Monoclinic Ru2Cl3Br3 from first principles

The starting structure is that of RuCl3 (Pmmn), with half of the Cl replaced by Br in one ordered arrangement.

How was it computed?
The DFT code relaxed the cell in PBE+D3(BJ), with the DFT code's soft PAW datasets, plane waves to 420 eV, Gaussian smearing of 0.1 eV.

Computing times, on virtual CPUs of a shared Intel Xeon (Granite Rapids) server
Method | k-points | One run
PBE+D3(BJ) | 6×6×3 | 2.7 min on 2 CPUs
r2SCAN+D3(BJ)-ATM | 6×6×3 | 3.2 min on 2 CPUs
One run is the wall time to compute the 16-atom cell from scratch, at fixed geometry with those k-points, plus any analysis of its bands, orbitals and charges, which differs between methods.

The density of states is a broadened average over interpolated bands, and can be 20% or more from the value at the Fermi level itself. The orbitals' densities at the program's own Fermi level add up to more than the PBE+D3(BJ) density of states. Two such values in three are over 10% too low, and some by half. The formation energy's elemental references include the Br2 molecule. The k-mesh alone can make changes of about 3% in the density of states, so its trend here is hardly resolved.

Where are the atoms?
data_Ru2Cl3Br3
_symmetry_space_group_name_H-M 'Pm'
_symmetry_Int_Tables_number 6
_cell_length_a 6.296
_cell_length_b 5.731
_cell_length_c 10.859
_cell_angle_alpha 90
_cell_angle_beta 91.05
_cell_angle_gamma 90
loop_
_atom_site_label
_atom_site_fract_x
_atom_site_fract_y
_atom_site_fract_z
Cl1 0.5458 0.5 0.502
Cl2 0.9037 0 0.1532
Cl3 0.4048 0 0.6484
Cl4 0.9025 0 0.8501
Cl5 0.9489 0 0.4968
Cl6 0.0916 0.5 0.3511
Br1 0.4084 0 0.3373
Br2 0.0776 0.5 0.005
Br3 0.5991 0.5 0.1626
Br4 0.0876 0.5 0.661
Br5 0.4289 0 0.9959
Br6 0.5973 0.5 0.8365
Ru1 0.7544 0.2482 0.0006
Ru2 0.2475 0.2493 0.4995

What does the calculation predict?
Method | Formation energy (eV/atom) | Volume per atom (Å³) | Density of states within 0.4 eV of E_F (states/eV per atom)
PBE+D3(BJ) | −0.577 | 24.49 | 0.58

It has no band gap in PBE+D3(BJ), and the states at the Fermi level are mainly Ru d.